Relaxed structures: ZrTiSeTe3

Superlattices of ZrTiSeTe3 and HfTiSeTe3 were built with (100) interfaces. Each has n planes of Zr and then n of Hf, and n was varied. Indices refer to the conventional cell of the ordered crystal (Pm). Each stands free: its atoms and lattice relaxed, so the two kinds of layer share one in-plane lattice. The two pure crystals are given unstrained, in the same structure.

ZrTiSeTe3 (Pm), relaxed in r2SCAN+D3(BJ) (VASP):
{"group": "Pm", "cell": {"a": 6.57, "b": 3.819, "c": 6.63, "beta": 90.01}, "sites": [["Se", "1b", 0.2269, 0.5, 0.1548], ["Te", "1a", 0.2761, 0, 0.6792], ["Te", "1a", 0.7292, 0, 0.3233], ["Te", "1b", 0.7461, 0.5, 0.843], ["Ti", "1a", 0.012, 0, 0.0068], ["Zr", "1b", 0.0096, 0.5, 0.4928]]}

ZrTiSeTe3 (Pm), relaxed in rev-vdW-DF2 (VASP):
{"group": "Pm", "cell": {"a": 6.502, "b": 3.781, "c": 6.591, "beta": 90.0}, "sites": [["Se", "1b", 0.7646, 0.5, 0.1552], ["Te", "1a", 0.279, 0, 0.3231], ["Te", "1a", 0.7171, 0, 0.6796], ["Te", "1b", 0.2601, 0.5, 0.8425], ["Ti", "1a", 0.9882, 0, 0.0074], ["Zr", "1b", 0.991, 0.5, 0.4921]]}

HfZrTi2Se2Te6 (Pm), 1 + 1 superlattice, relaxed in rev-vdW-DF2 (VASP):
{"group": "Pm", "cell": {"a": 6.58, "b": 3.784, "c": 12.999, "beta": 90.03}, "sites": [["Hf", "1b", 0.4912, 0.5, 0.5042], ["Se", "1b", 0.1554, 0.5, 0.118], ["Se", "1b", 0.1584, 0.5, 0.617], ["Te", "1a", 0.3232, 0, 0.8606], ["Te", "1a", 0.325, 0, 0.3619], ["Te", "1a", 0.6769, 0, 0.6397], ["Te", "1a", 0.6798, 0, 0.1416], ["Te", "1b", 0.8404, 0.5, 0.3708], ["Te", "1b", 0.8426, 0.5, 0.87], ["Ti", "1a", 0.0074, 0, 0.5057], ["Ti", "1a", 0.0075, 0, 0.006], ["Zr", "1b", 0.4922, 0.5, 0.0045]]}

HfZrTi2Se2Te6 (Pm), 2 + 2 superlattice, relaxed in r2SCAN+D3(BJ) (VASP):
{"group": "Pm", "cell": {"a": 6.611, "b": 3.818, "c": 26.364, "beta": 90.06}, "sites": [["Hf", "1b", 0.4919, 0.5, 0.7522], ["Hf", "1b", 0.4922, 0.5, 0.5021], ["Se", "1b", 0.1548, 0.5, 0.0568], ["Se", "1b", 0.1553, 0.5, 0.3067], ["Se", "1b", 0.1585, 0.5, 0.8063], ["Se", "1b", 0.159, 0.5, 0.5562], ["Te", "1a", 0.323, 0, 0.9326], ["Te", "1a", 0.3235, 0, 0.1824], ["Te", "1a", 0.3253, 0, 0.6832], ["Te", "1a", 0.3258, 0, 0.433], ["Te", "1a", 0.6754, 0, 0.818], ["Te", "1a", 0.676, 0, 0.5678], ["Te", "1a", 0.6791, 0, 0.0691], ["Te", "1a", 0.6797, 0, 0.3189], ["Te", "1b", 0.8403, 0.5, 0.6871], ["Te", "1b", 0.8408, 0.5, 0.437], ["Te", "1b", 0.8429, 0.5, 0.9367], ["Te", "1b", 0.8434, 0.5, 0.1866], ["Ti", "1a", 0.0063, 0, 0.7531], ["Ti", "1a", 0.0066, 0, 0.0032], ["Ti", "1a", 0.0069, 0, 0.5029], ["Ti", "1a", 0.0072, 0, 0.253], ["Zr", "1b", 0.493, 0.5, 0.0025], ["Zr", "1b", 0.4933, 0.5, 0.2524]]}

HfZrTi2Se2Te6 (Pm), 2 + 2 superlattice, relaxed in rev-vdW-DF2 (VASP):
{"group": "Pm", "cell": {"a": 6.58, "b": 3.784, "c": 25.998, "beta": 90.04}, "sites": [["Hf", "1b", 0.4911, 0.5, 0.7521], ["Hf", "1b", 0.4915, 0.5, 0.502], ["Se", "1b", 0.155, 0.5, 0.059], ["Se", "1b", 0.1556, 0.5, 0.3089], ["Se", "1b", 0.1582, 0.5, 0.8086], ["Se", "1b", 0.1588, 0.5, 0.5585], ["Te", "1a", 0.3228, 0, 0.9304], ["Te", "1a", 0.3235, 0, 0.1802], ["Te", "1a", 0.3247, 0, 0.681], ["Te", "1a", 0.3254, 0, 0.4308], ["Te", "1a", 0.6766, 0, 0.8199], ["Te", "1a", 0.6774, 0, 0.5697], ["Te", "1a", 0.6795, 0, 0.0709], ["Te", "1a", 0.6802, 0, 0.3207], ["Te", "1b", 0.8401, 0.5, 0.6854], ["Te", "1b", 0.8407, 0.5, 0.4353], ["Te", "1b", 0.8422, 0.5, 0.9351], ["Te", "1b", 0.8428, 0.5, 0.1849], ["Ti", "1a", 0.007, 0, 0.753], ["Ti", "1a", 0.0071, 0, 0.0031], ["Ti", "1a", 0.0077, 0, 0.5028], ["Ti", "1a", 0.0078, 0, 0.2529], ["Zr", "1b", 0.4919, 0.5, 0.0024], ["Zr", "1b", 0.4923, 0.5, 0.2522]]}

HfTiSeTe3 (Pm), relaxed in rev-vdW-DF2 (VASP):
{"group": "Pm", "cell": {"a": 6.518, "b": 3.784, "c": 6.569, "beta": 90.12}, "sites": [["Hf", "1b", 0.0085, 0.5, 0.4916], ["Se", "1b", 0.2339, 0.5, 0.1588], ["Te", "1a", 0.2791, 0, 0.6771], ["Te", "1a", 0.7245, 0, 0.3248], ["Te", "1b", 0.742, 0.5, 0.8405], ["Ti", "1a", 0.012, 0, 0.0072]]}
